Computed properties of TaV2Mo3 (Cmmm)

This crystal was modelled from TiV2Mo3 (Cmmm) by replacing Ti by Ta.

Method
The geometry is from PBEsol (420 eV cutoff) under symmetry constraints. Values from the machine-learned potential PET-MAD-S 1.6 follow a separate relaxation.

Computing times, on virtual CPUs of a shared AMD EPYC server
Method | k-points | One run
PBEsol | 9×9×12 | 51 s on 1 CPU
r2SCAN | 9×9×12 | 82 s on 1 CPU
HSE06 | 7×7×10 | 56 s on 6 CPUs
PET-MAD-S 1.6 | n/a | under 1 s on 1 CPU
One run is the wall time to compute the 6-atom cell from scratch, at fixed geometry with those k-points, plus any analysis of its bands, orbitals and charges, which differs between methods.

The plasma energy is the unscreened one, from the bands' slopes on the Fermi surface, which was sampled on a fine grid of its own, and not on the k-mesh. It is not the plasmon's energy, which is shifted by transitions between bands. Among metals that have been measured, Drude fits to optical data mostly come within 10% of such values for simple and noble metals. They are up to about 40% lower for transition metals and their compounds, and lower still for strongly correlated ones. The mean over directions is a root mean square. Spin-orbit coupling can matter with Ta: in tests on metals with 5d elements, it lowered the plasma energy by 5% typically and 17% at most. The resistivity is only the part that phonons cause in a perfect, ordered crystal, by the Boltzmann equation with harmonic phonons and no thermal expansion. In tests, half of 74 compounds measured 1.1 to 2 times r2SCAN's value, or 1.2 to 2.1 times PBEsol's, in part from their defects. A quarter measured more, carbides often several times as much, and a few about a third less than was computed. Spin-orbit coupling is left out, and can matter with Ta: in tests with Ta, W, Re, Ir and Pt, leaving it out put the resistivity 4 to 36% low. The mean over directions is the inverse of the mean conductivity, and is near a polycrystal's value.

Structure
The crystal is orthorhombic (Cmmm). Its primitive cell in extended XYZ format, in Å:
6
Lattice="2.1995 -6.5267 0 2.1995 6.5267 0 0 0 3.0995" pbc="T T T"
Ta 0 0 0
V 2.199 -2.197 0
V 2.199 2.197 0
Mo 2.199 0 1.55
Mo 2.199 -4.284 1.55
Mo 2.199 4.284 1.55

Properties
Property | Method and value
Formation energy (eV/atom) | PBEsol gives −0.115, PET-MAD-S 1.6 gives −0.131
Volume per atom (Å³) | PBEsol gives 14.83, PET-MAD-S 1.6 gives 15.35
Resistivity from phonons at 300 K (mean over directions), in μΩ cm | PBEsol gives 5.6
Drude plasma energy (mean over directions), in eV | PBEsol gives 7.58

It has no band gap in PBEsol, and the states at the Fermi level are mainly Mo d and V d. It has none in HSE06 either.

Stability
At 0 K, PBEsol finds no imaginary vibration in a supercell of 216 atoms.